Relaxed structures: FeCo5Ni2

Films of FeCo5Ni2 with (100) faces were cut to different thicknesses. Each has the bulk's composition, and bare surfaces. Indices refer to the conventional cell of the ordered crystal (I4/mmm). On the tetragonal axes of the simpler crystal in which Fe and Co aren't told apart, (100) is of the type {110}. The in-plane lattice was held at the bulk's, and all atoms relaxed.

FeCo5Ni2 (I4/mmm), spin-polarized, relaxed in PBEsol:
{"group": "I4/mmm", "cell": {"a": 3.465, "c": 14.003}, "sites": [["Co", "2b", 0, 0, 0.5], ["Co", "8g", 0, 0.5, 0.1254], ["Fe", "2a", 0, 0, 0], ["Ni", "4e", 0, 0, 0.25]]}

The (100) surface of FeCo5Ni2 (I4/mmm), 3.5 Å film, spin-polarized, relaxed in r2SCAN:
16
Lattice="14.3136 0 0 0 3.4831 0 0 0 14.7328" pbc="T T F"
Fe 7.157 1.742 6.405
Co 5.319 0 6.548
Co 8.995 0 6.548
Ni 3.59 1.742 6.533
Ni 10.724 1.742 6.533
Co 1.793 0 6.551
Co 12.521 0 6.551
Co 0 1.742 6.606
Co 7.157 0 8.127
Ni 3.567 0 8.199
Ni 10.746 0 8.199
Co 1.838 1.742 8.185
Co 5.364 1.742 8.181
Co 8.949 1.742 8.181
Co 12.476 1.742 8.185
Fe 0 0 8.328

The (100) surface of FeCo5Ni2 (I4/mmm), 3.5 Å film, spin-polarized, relaxed in PBEsol:
16
Lattice="14.0026 0 0 0 3.4655 0 0 0 14.7328" pbc="T T F"
Fe 7.001 1.733 6.275
Co 5.199 0 6.487
Co 8.804 0 6.487
Ni 3.463 1.733 6.563
Ni 10.54 1.733 6.563
Co 1.665 0 6.725
Co 12.338 0 6.725
Co 0 1.733 6.755
Co 7.001 0 7.977
Co 5.337 1.733 8.008
Co 8.666 1.733 8.008
Ni 3.539 0 8.17
Ni 10.464 0 8.17
Co 1.803 1.733 8.246
Co 12.2 1.733 8.246
Fe 0 0 8.458

The (100) surface of FeCo5Ni2 (I4/mmm), 5.2 Å film, spin-polarized, relaxed in r2SCAN:
24
Lattice="14.3136 0 0 0 3.4831 0 0 0 16.4655" pbc="T T F"
Co 1.799 0 6.495
Co 12.515 0 6.495
Co 0 1.742 6.527
Ni 3.562 1.742 6.532
Fe 7.157 1.742 6.54
Ni 10.751 1.742 6.532
Co 5.33 0 6.551
Co 8.984 0 6.551
Fe 0 0 8.233
Ni 3.539 0 8.233
Co 7.157 0 8.233
Ni 10.775 0 8.233
Co 1.81 1.742 8.233
Co 5.273 1.742 8.233
Co 9.041 1.742 8.233
Co 12.504 1.742 8.233
Co 5.33 0 9.914
Co 8.984 0 9.914
Co 0 1.742 9.939
Ni 3.562 1.742 9.934
Fe 7.157 1.742 9.925
Ni 10.751 1.742 9.934
Co 1.799 0 9.971
Co 12.515 0 9.971

The (100) surface of FeCo5Ni2 (I4/mmm), 5.2 Å film, spin-polarized, relaxed in PBEsol:
24
Lattice="14.0026 0 0 0 3.4655 0 0 0 16.4655" pbc="T T F"
Co 1.718 0 6.532
Co 12.285 0 6.532
Co 0 1.733 6.536
Fe 7.001 1.733 6.494
Co 5.259 0 6.562
Co 8.744 0 6.562
Ni 3.492 1.733 6.554
Ni 10.511 1.733 6.554
Fe 0 0 8.233
Ni 3.475 0 8.233
Co 7.001 0 8.233
Ni 10.528 0 8.233
Co 1.742 1.733 8.233
Co 5.229 1.733 8.233
Co 8.774 1.733 8.233
Co 12.26 1.733 8.233
Co 1.718 0 9.934
Co 5.259 0 9.903
Co 8.744 0 9.903
Co 12.285 0 9.934
Co 0 1.733 9.93
Ni 3.492 1.733 9.911
Ni 10.511 1.733 9.911
Fe 7.001 1.733 9.972

The (100) surface of FeCo5Ni2 (I4/mmm), 6.9 Å film, spin-polarized, relaxed in r2SCAN:
32
Lattice="14.3136 0 0 0 3.4831 0 0 0 18.1983" pbc="T T F"
Co 1.785 0 6.519
Co 5.307 0 6.526
Co 9.006 0 6.526
Co 12.529 0 6.519
Co 0 1.742 6.506
Fe 7.157 1.742 6.453
Ni 3.537 1.742 6.555
Ni 10.777 1.742 6.555
Co 7.157 0 8.134
Ni 3.544 0 8.223
Ni 10.77 0 8.223
Co 5.302 1.742 8.183
Co 9.011 1.742 8.183
Fe 0 0 8.28
Co 1.77 1.742 8.254
Co 12.543 1.742 8.254
Co 5.387 0 9.945
Co 8.927 0 9.945
Fe 7.157 1.742 9.918
Co 1.855 0 10.015
Co 12.459 0 10.015
Ni 3.613 1.742 9.975
Ni 10.701 1.742 9.975
Co 0 1.742 10.064
Ni 3.62 0 11.643
Ni 10.694 0 11.643
Fe 0 0 11.746
Co 7.157 0 11.692
Co 1.85 1.742 11.673
Co 5.372 1.742 11.679
Co 8.942 1.742 11.679
Co 12.464 1.742 11.673

The (100) surface of FeCo5Ni2 (I4/mmm), 6.9 Å film, spin-polarized, relaxed in PBEsol:
32
Lattice="14.0026 0 0 0 3.4655 0 0 0 18.1983" pbc="T T F"
Fe 7.001 1.733 6.453
Co 1.704 0 6.584
Co 5.238 0 6.567
Co 8.765 0 6.567
Co 12.298 0 6.584
Co 0 1.733 6.56
Ni 3.468 1.733 6.562
Ni 10.534 1.733 6.562
Ni 3.485 0 8.229
Co 7.001 0 8.184
Ni 10.518 0 8.229
Co 1.738 1.733 8.226
Co 5.244 1.733 8.17
Co 8.758 1.733 8.17
Co 12.265 1.733 8.226
Fe 0 0 8.281
Fe 7.001 1.733 9.917
Co 1.757 0 10.028
Co 5.264 0 9.972
Co 8.739 0 9.972
Co 12.246 0 10.028
Co 0 1.733 10.014
Ni 3.516 1.733 9.97
Ni 10.486 1.733 9.97
Ni 3.533 0 11.636
Co 7.001 0 11.638
Ni 10.469 0 11.636
Co 1.764 1.733 11.632
Co 5.297 1.733 11.615
Co 8.706 1.733 11.615
Co 12.239 1.733 11.632
Fe 0 0 11.745

The (100) surface of FeCo5Ni2 (I4/mmm), 8.7 Å film, spin-polarized, relaxed in r2SCAN:
40
Lattice="14.3136 0 0 0 3.4831 0 0 0 19.9311" pbc="T T F"
Co 1.807 0 6.493
Co 5.331 0 6.548
Co 8.982 0 6.548
Co 12.507 0 6.493
Co 0 1.742 6.462
Ni 3.569 1.742 6.548
Fe 7.157 1.742 6.519
Ni 10.745 1.742 6.548
Fe 0 0 8.212
Ni 3.549 0 8.229
Co 7.157 0 8.208
Ni 10.764 0 8.229
Co 1.783 1.742 8.205
Co 5.313 1.742 8.212
Co 9 1.742 8.212
Co 12.53 1.742 8.205
Co 1.807 0 9.966
Co 5.349 0 9.966
Co 8.964 0 9.966
Co 12.507 0 9.966
Co 0 1.742 9.966
Ni 3.568 1.742 9.966
Fe 7.157 1.742 9.966
Ni 10.745 1.742 9.966
Fe 0 0 11.719
Ni 3.549 0 11.702
Co 7.157 0 11.723
Ni 10.764 0 11.702
Co 1.783 1.742 11.726
Co 5.313 1.742 11.719
Co 9 1.742 11.719
Co 12.53 1.742 11.726
Co 1.807 0 13.438
Co 5.331 0 13.383
Co 8.982 0 13.383
Co 12.507 0 13.438
Ni 3.569 1.742 13.383
Fe 7.157 1.742 13.412
Ni 10.745 1.742 13.383
Co 0 1.742 13.469

The (100) surface of FeCo5Ni2 (I4/mmm), 8.7 Å film, spin-polarized, relaxed in PBEsol:
40
Lattice="14.0026 0 0 0 3.4655 0 0 0 19.9311" pbc="T T F"
Co 0 1.733 6.542
Fe 7.001 1.733 6.484
Co 1.725 0 6.557
Co 5.254 0 6.575
Co 8.748 0 6.575
Co 12.278 0 6.557
Ni 3.494 1.733 6.559
Ni 10.509 1.733 6.559
Fe 0 0 8.238
Ni 3.494 0 8.237
Co 7.001 0 8.212
Ni 10.509 0 8.237
Co 1.75 1.733 8.213
Co 5.241 1.733 8.208
Co 8.761 1.733 8.208
Co 12.252 1.733 8.213
Co 1.748 0 9.966
Co 5.254 0 9.966
Co 8.748 0 9.966
Co 12.255 0 9.966
Co 0 1.733 9.966
Ni 3.501 1.733 9.966
Fe 7.001 1.733 9.966
Ni 10.501 1.733 9.966
Fe 0 0 11.693
Ni 3.494 0 11.694
Co 7.001 0 11.719
Ni 10.509 0 11.694
Co 1.75 1.733 11.718
Co 5.241 1.733 11.723
Co 8.761 1.733 11.723
Co 12.252 1.733 11.718
Co 1.725 0 13.374
Co 5.254 0 13.356
Co 8.748 0 13.356
Co 12.278 0 13.374
Co 0 1.733 13.389
Ni 3.494 1.733 13.372
Fe 7.001 1.733 13.447
Ni 10.509 1.733 13.372
